Crystal record: LaScNb2O8 (C2)

This crystal was modelled from LaYNb2O8 (C2; itself made from LaNbO4 by substitution) by replacing Y by Sc.

LDA: plane-wave DFT, gave the structure
MACE-MPA-0+D3(BJ): machine-learned potential, relaxed for itself
r2SCAN: meta-GGA DFT, at the LDA geometry

Computing times, on virtual CPUs of a shared Intel Xeon (Granite Rapids) server
Method | k-points | One run
LDA | 6×6×7 | 2.6 min on 1 CPU
r2SCAN | 6×6×7 | 2.1 min on 1 CPU
MACE-MPA-0+D3(BJ) | n/a | under 1 s on 1 CPU
One run is the wall time to compute the 12-atom cell from scratch, at fixed geometry with those k-points, plus any analysis of its bands, orbitals and charges, which differs between methods.

The crystal is monoclinic (C2). Its primitive cell in POSCAR format:
LaScNb2O8
1.0
3.4547 -5.3934 -0.0144
3.4547 5.3934 -0.0144
-3.2352 0 3.8235
O Sc Nb La
8 1 2 1
Direct
0.7809 0.7277 0.5459
0.2723 0.2191 0.4541
0.2027 0.2735 0.9704
0.7265 0.7973 0.0296
0.0791 0.6469 0.1153
0.3531 0.9209 0.8847
0.9748 0.3851 0.4356
0.6149 0.0252 0.5644
0.3663 0.6337 0.5
0.1007 0.8993 0
0.8973 0.1027 0.5
0.6313 0.3687 0

Band gap (eV): LDA gives 3.24, r2SCAN gives 3.76
Formation energy (eV/atom): LDA gives −3.402, MACE-MPA-0+D3(BJ) gives −3.205
Volume per atom (Å³): LDA gives 11.83, MACE-MPA-0+D3(BJ) gives 12.55
Bulk modulus (GPa): MACE-MPA-0+D3(BJ) gives 142
Harmonic-mean electron mass (m_e): LDA gives 1.353, r2SCAN gives 1.438
Harmonic-mean hole mass (m_e): LDA gives 1.90, r2SCAN gives 1.95

In LDA the gap is indirect; the valence edge is mainly O p; the conduction edge is mainly Nb d and Sc d.

At 0 K, MACE-MPA-0+D3(BJ) finds no imaginary vibration in a supercell of 24 atoms.